Computed properties of Li4AgCl3Br2 (Immm)

This crystal was derived from Na4AgF3Br2 (Immm; itself made from NaF by substitution) by replacing F by Cl, then replacing Na by Li.

The DFT code relaxed the cell in PBEsol, with the DFT code's soft PAW datasets, plane waves to 420 eV, Gaussian smearing of 0.02 eV. That geometry also served for the hybrid PBE0 and r2SCAN. A copy was also relaxed with the machine-learned potential PET-MAD-S 1.6.

Computing times, on virtual CPUs of a shared Intel Xeon (Granite Rapids) server
Method | k-points | One run
PBEsol | 6×6×6 | 50 s on 1 CPU
r2SCAN | 6×6×6 | 36 s on 1 CPU
PBE0 | 4×4×4 | 4 min on 1 CPU
PET-MAD-S 1.6 | n/a | under 1 s on 1 CPU
One run is the wall time to compute the 10-atom cell from scratch, at fixed geometry with those k-points, plus any analysis of its bands, orbitals and charges, which differs between methods.

The formation energy's elemental references include the Br2 molecule.

The crystal is orthorhombic (Immm). Its primitive cell in extended XYZ format, in Å:
10
Lattice="0 -3.7474 0 5.3208 0 0 -2.6604 1.8737 9.3748" pbc="T T T"
Cl 0 -1.874 1.965
Cl 2.66 0 0
Cl 2.66 0 7.41
Li 2.66 -1.874 5.701
Li 0 0 3.673
Li 2.66 -1.874 1.817
Li 0 0 7.558
Br 0 -1.874 5.669
Br 2.66 0 3.706
Ag 0 0 0

Ag has 6 Cl at 2.66 to 2.72 Å.

At 0 K, PBEsol finds no imaginary vibration at the zone centre, though PET-MAD-S 1.6 finds a vibration that is very soft or unstable.

Property | Method and value
Band gap (eV) | PBEsol gives 2.82, PBE0 gives 5.20, r2SCAN gives 3.59
Formation energy (eV/atom) | PBEsol gives −1.495, PET-MAD-S 1.6 gives −1.690
Volume per atom (Å³) | PBEsol gives 18.69, PET-MAD-S 1.6 gives 19.45
Mean static permittivity | PBEsol gives 20.8
Bulk modulus (GPa) | PBEsol gives 35, PET-MAD-S 1.6 gives 34
Harmonic-mean electron mass (m_e) | PBEsol gives 0.477, r2SCAN gives 0.533
Long-wavelength refractive index | PBEsol gives 1.92, r2SCAN gives 1.83

In PBEsol the gap is indirect; the valence edge is mainly Ag d and Cl p.